Computed properties of ScTi3C4 (Cmmm)

This crystal was derived from ScTi3N4 (Cmmm; itself made from TiN by substitution) by replacing N by C.

Method
Structure relaxed by PBEsol in the program Quantum ESPRESSO. Relaxed separately: the machine-learned potential MACE-MPA-0.

Computing times, on virtual CPUs of a shared server
Method | k-points | One run
PBEsol (Quantum ESPRESSO) | 8×8×12 | 2.2 min on 4 CPUs
MACE-MPA-0 | n/a | under 1 s on 1 CPU
One run is the wall time to compute the 8-atom cell from scratch, at fixed geometry with those k-points, plus any analysis of its bands, orbitals and charges, which differs between methods.

The density of states is a broadened average over interpolated bands, and can be 20% or more from the value at the Fermi level itself. The formation energy's elemental references include diamond-cubic C.

Structure
The crystal is orthorhombic (Cmmm). Its primitive cell in extended XYZ format, in Å:
8
Lattice="3.0932 -4.3671 0 3.0932 4.3671 0 0 0 3.0835" pbc="T T T"
C 3.093 2.228 0
C 3.093 -2.228 0
C 1.474 0 1.542
C 4.712 0 1.542
Sc 3.093 0 0
Ti 0 0 0
Ti 1.547 2.184 1.542
Ti 1.547 -2.184 1.542

Properties
Property | PBEsol | MACE-MPA-0
Formation energy (eV/atom) | −0.746 | −0.729
Volume per atom (Å³) | 10.41 | 10.76
Bulk modulus (GPa) | n/a | 219
Density of states at E_F (states/eV per atom) | 0.27 | n/a

It has no band gap in PBEsol, and the states at the Fermi level are mainly C p and Ti d.

Stability
At 0 K, MACE-MPA-0 finds no imaginary vibration in a supercell of 64 atoms.